Crystal record: K2NiV2O7 (P2)

The starting structure is that of K2CoV2O7 (P-421m), with Co replaced by Ni.

VASP relaxed the atoms and the lattice in PBE+U, with PBE PAW potentials (O, K_sv, V_pv, Ni_pv), a 520 eV cutoff, Gaussian smearing of 0.05 eV, U = 3.25 eV on V d, U = 6.2 eV on Ni d and 3×3×4 k-points along the computed cell's own vectors. r2SCAN was run once at that geometry, with no U, from the same starting spins. The spins are collinear and spin–orbit coupling is left out, so no moment has an orbital part. An atom's moment is the part within a sphere round it, so the atoms' moments needn't add up to the cell's. In a test, such moments on V to Ni lay typically 0.2 to 0.4 μB from measured ordered moments. In a test, a search of spin orders like the one below ended with antiparallel spins for three in four known antiferromagnets, and with parallel ones for seven in eight ferromagnets.

Computing times, on virtual CPUs of a shared server
Method | k-points | Work | Runs | Total CPU time
PBE+U (VASP) | 3×3×4 | 1 cell of 24 atoms, relaxed | 26 | 18 h
r2SCAN (VASP) | 3×3×4 | 1 cell of 24 atoms, fixed geometry | 1 | 1.8 h
A total includes any relaxation, mostly from another method's geometry, and further runs for band edges, spin states, other properties or references, whose cells and meshes can differ.

The relaxed crystal lies within 0.1 Å of the higher symmetry Cmm2. In a test of crystals so near a higher symmetry, about one in twenty had stopped over 1 meV per atom short of its minimum. The PBE+U formation energy is against the pure elements, each relaxed by the same method but with no U on V or Ni. It includes the fitted corrections of Wang et al. (2021) that the Materials Project uses: −0.687 eV for each O, −1.700 eV for each V and −2.541 eV for each Ni. In a test on known compounds, such values lay typically 0.05 eV per atom from measured enthalpies, and over 0.18 in one case of ten. It doesn't show whether the crystal is stable against other compounds.

The crystal is monoclinic (P2). Its 24-atom cell in fractional coordinates:
a, b, c = 8.635, 8.63, 5.643 Å; α, β, γ = 90°, 90°, 88.33°
O 0.9998 0.4995 0.1548
O 0.4998 0.9995 0.8489
O 0.1419 0.3581 0.7417
O 0.3551 0.8554 0.2508
O 0.8578 0.6409 0.7417
O 0.6445 0.1436 0.2508
O 0.3191 0.4065 0.1596
O 0.1785 0.9122 0.835
O 0.6806 0.5925 0.1596
O 0.8211 0.0868 0.835
O 0.5868 0.3213 0.8368
O 0.907 0.8191 0.1578
O 0.4128 0.6777 0.8368
O 0.0927 0.1799 0.1578
K 0.1616 0.6608 0.5122
K 0.3372 0.1611 0.4889
K 0.838 0.3382 0.5122
K 0.6624 0.8379 0.4889
V 0.6409 0.1406 0.9531
V 0.1418 0.3576 0.0393
V 0.3588 0.8584 0.9531
V 0.8578 0.6414 0.0393
Ni 0.4998 0.4995 0.0175
Ni 0.9998 0.9995 0.0133

Spin moments in μB, in the same order of atoms:
PBE+U: 0.00 0.00 0.00 0.01 0.00 0.01 0.02 0.02 0.02 0.02 0.02 0.02 0.02 0.02 0.00 0.00 0.00 0.00 0.02 0.01 0.02 0.01 1.79 1.79
r2SCAN: 0.00 0.00 0.01 0.03 0.01 0.03 0.04 0.06 0.04 0.06 0.06 0.04 0.06 0.04 0.00 0.00 0.00 0.00 0.01 0.00 0.01 0.00 1.67 1.67

Net spin moment of the 24-atom cell: PBE+U gives 4.00 μB, r2SCAN gives 4.00 μB
Formation energy: PBE+U gives −2.229 eV/atom
Volume: PBE+U gives 17.52 Å³ per atom

In PBE+U the state given has parallel spins, and a gap at the computed k-points. Its spins started with sizes of 3 μB on V and 3 μB on Ni. The crystal was first relaxed from a start with parallel spins, and one other pattern of signs was then tried at that geometry. The first state was taken further. The other had antiparallel spins that cancel, and lay 35 meV per atom of Ni above it. An order that wasn't tried may lie lower. While the symmetry was kept, the lowest of these states had partly filled d levels and no gap. So it was relaxed again with no symmetry, which lets the d orbitals fill otherwise. That lowered it by 102 meV per atom, and gave the structure and values here. The orders weren't compared again. Any distortions of under 0.02 Å were then averaged out. The crystal started in the space group P-421m and ended in P2. That change may belong to this one state at 0 K, and need not be seen in a sample.